Orthorhombic Au4InGaAl2S8 from first principles

Au4InGaAl2S8 was built from Cu2InAlS4 (I-42m) by replacing 50% of the In by Ga in an ordered pattern, then replacing Cu by Au.

Structure relaxed by HSE06 in the program VASP. Relaxed separately: r2SCAN (VASP).

Computing times, on virtual CPUs of a shared Intel Xeon server
Method | k-points | One run
HSE06 (VASP) | 2×2×2 | not given
r2SCAN (VASP) | 4×4×3 | not given
mBJ (VASP) | 4×4×3 | not given
SCAN (GPAW) | 4×4×3 | 12 min on 8 CPUs
TASK (GPAW) | 4×4×3 | 7.5 min on 6 CPUs
M06-HF (VASP) | 2×2×2 | not given
One run is the wall time to compute the 16-atom cell from scratch, at fixed geometry with those k-points, plus any analysis of its bands, orbitals and charges, which differs between methods. Semilocal runs correct the energies, forces and stresses of HSE06 (VASP) for a coarse k-mesh, and a single run's time leaves them out.

A machine-learned potential finds that this structure, once disturbed, distorts and gains at least 42 meV per atom. The formation energy's elemental references include the S8 molecule. Optical values are for the mean permittivity over polarisations, from direct transitions, broadened by 0.1 eV or more, and lack excitons, local fields and phonons. They have a k-mesh of their own (6×6×4), which can leave them a few per cent off. For HSE06 they come from its own bands, often on a coarser mesh. The onset of absorption is not the band gap. In tests on known crystals, it was typically 23% too low in PBEsol and 8% too low in r2SCAN, but 9% too high with the hybrid HSE06. The HSE06 k-mesh is coarse, which can put its gap about 0.1 eV off.

Method | Band gap (eV) | Formation energy (eV/atom) | Volume per atom (Å³) | Onset of strong absorption (10 per μm), in eV
HSE06 | 1.17 | −0.521 | 21.71 | 3.00
r2SCAN | 0.74 | −0.547 | 21.69 | 2.53

In HSE06 the valence edge is mainly S p and Au d; the conduction edge is mainly S s and Au s. M06-HF typically makes a semiconductor's gap 4.5 eV too wide. The hybrid M06-HF in the program VASP disagrees on the band gap, giving 6.38 eV. LDA in the program GPAW disagrees on the band gap, giving 0.00 eV.

At 0 K, the machine-learned potential PET-OMat-S+D3(BJ) finds it unstable, with imaginary vibration at the zone centre (down to 31i cm⁻¹).

The crystal is orthorhombic (Amm2). Its primitive cell in POSCAR format:
Au4InGaAl2S8
1.0
-2.7092 2.7092 -5.9051
2.7092 -2.7092 -5.9051
-5.4291 -5.4291 0
Al S Au Ga In
2 8 4 1 1
Direct
0.493 0.493 0
0.0074 0.0074 0.5
0.3616 0.8502 0
0.8835 0.357 0.5
0.895 0.895 0.7458
0.3798 0.3798 0.2352
0.8502 0.3616 0
0.357 0.8835 0.5
0.3798 0.3798 0.7648
0.895 0.895 0.2542
0.5189 0.98 0.7648
0.98 0.5189 0.2352
0.98 0.5189 0.7648
0.5189 0.98 0.2352
0.0013 0.0013 0
0.4986 0.4986 0.5